Computed properties of MgRuNi2C (P4/mmm)

MgRuNi2C was derived from MgCoNi2C (P4/mmm) by replacing Co by Ru.

How was it computed?
r2SCAN: meta-GGA DFT (our DFT code), gave the structure
HSE06: hybrid DFT (our DFT code), at the r2SCAN geometry
PBEsol: plane-wave DFT (our DFT code), relaxed for itself

Computing times, on virtual CPUs of a shared AMD EPYC server
Method | k-points | One run
r2SCAN (our DFT code) | 11×11×11 | 55 s on 1 CPU
PBEsol (our DFT code) | 11×11×11 | 34 s on 1 CPU
OFR2 (VASP) | 11×11×11 | not given
SCAN (GPAW) | 11×11×11 | not given
HSE06 (our DFT code) | 9×9×9 | 50 s on 4 CPUs
RPA@r2SCAN (VASP) | n/a | not given
PBEsol+DMFT (w2dynamics) | 16×16×16 | not given
One run is the wall time to compute the 5-atom cell from scratch, at fixed geometry with those k-points, plus any analysis of its bands, orbitals and charges, which differs between methods. The RPA's time for a cell covers about twenty starts of its program, on the primitive cell and several k-meshes, which count as one run. DMFT's k-points and times are for primitive cells, which can have fewer atoms, and one run covers its bands and all the iterations of its loop.

The properties listed below are for a state with no moment on Ni. The formation energy's elemental references include diamond-cubic C. HSE06 tends to make a metal's bands too wide and its moments too large, so a GGA is often nearer to measurement. The density of states is a broadened average over interpolated bands, and can be 20% or more from the value at the Fermi level itself.

Where are the atoms?
Tetragonal, P4/mmm (No. 123), with a = 3.807 Å, c = 3.976 Å
C 1d (1/2, 1/2, 1/2)
Mg 1a (0, 0, 0)
Ru 1c (1/2, 1/2, 0)
Ni 2e (0, 1/2, 1/2)

What is known of its stability?
At 0 K, PBEsol finds no imaginary vibration in a supercell of 320 atoms. The RPA's numerical error is about 5 meV per atom in a crystal with a clear gap and 15 in one without, or at times three times that, so it doesn't resolve smaller differences. Its formation energies count from magnetic elements whose own energies can be 0.1 to 0.2 eV per atom off. In RPA@r2SCAN (VASP), at the r2SCAN geometry, this crystal's formation energy from the elements is −0.097 eV/atom.

What does the calculation predict?
Property | Method and value
Formation energy (eV/atom) | r2SCAN gives −0.135, PBEsol gives −0.141
Volume per atom (Å³) | r2SCAN gives 11.53, PBEsol gives 11.41
Bulk modulus (GPa) | PBEsol gives 211
Density of states at E_F (states/eV per atom) | r2SCAN gives 0.25, HSE06 gives 0.10, PBEsol gives 0.29
Shear modulus (GPa) | PBEsol gives 107
Debye temperature from elasticity (K) | PBEsol gives 561

It has no band gap in r2SCAN, and the states at the Fermi level are mainly Ni d and Ru d. It has none in HSE06 either. Dynamical mean-field theory (PBEsol+DMFT in w2dynamics; U = 8.5 eV and J = 0.93 eV on Ni d; U = 4.7 eV and J = 0.62 eV on Ru d) describes the paramagnet at 600 K. Such results depend on U and J. The paramagnet is a Fermi liquid. It has a mass enhancement of 1.3 and no large unscreened d moment.